Crystal record: AgCuZrS3 (Cmcm)

AgCuZrS3 was built from KCuZrS3 (Cmcm) by replacing K by Ag.

PBE: plane-wave DFT (Quantum ESPRESSO), gave the structure
HSEsol: hybrid DFT (VASP), at the PBE geometry
PET-OMat-S: machine-learned potential, relaxed for itself
LAK: meta-GGA DFT (VASP), at the PBE geometry

Computing times, on virtual CPUs of a shared server
Method | k-points | One run
PBE (Quantum ESPRESSO) | 7×7×3 | 2.8 min on 8 CPUs
LAK (VASP) | 7×7×3 | not given
HSEsol (VASP) | 4×4×2 | not given
PET-OMat-S | n/a | under 1 s on 1 CPU
One run is the wall time to compute the 12-atom cell from scratch, at fixed geometry with those k-points, plus any analysis of its bands, orbitals and charges, which differs between methods.

A machine-learned potential finds that this structure, once disturbed, distorts and gains at least 60 meV per atom. The formation energy's elemental references include the S8 molecule.

Property | Method and value
Band gap (eV) | PBE gives 0.53, HSEsol gives 1.38, LAK gives 0.89
Formation energy (eV/atom) | PBE gives −0.803, PET-OMat-S gives −0.804
Volume per atom (Å³) | PBE gives 18.77, PET-OMat-S gives 18.77
Harmonic-mean electron mass (m_e) | PBE gives 0.410

In PBE the gap is direct; the valence edge is mainly S p and Cu d; the conduction edge is mainly Zr d.

At 0 K, PET-OMat-S finds it unstable against strain.

The crystal is orthorhombic (Cmcm). Its primitive cell in POSCAR format:
AgCuZrS3
1.0
-3.6716 0 0
-1.8358 6.2372 0
0 0 -9.838
S Ag Cu Zr
6 2 2 2
Direct
0.0849 0.8303 0.75
0.9151 0.1697 0.25
0.6373 0.7253 0.4434
0.6373 0.7253 0.0566
0.3627 0.2747 0.9434
0.3627 0.2747 0.5566
0.7698 0.4605 0.75
0.2302 0.5395 0.25
0.4651 0.0697 0.75
0.5349 0.9303 0.25
0 0 0
0 0 0.5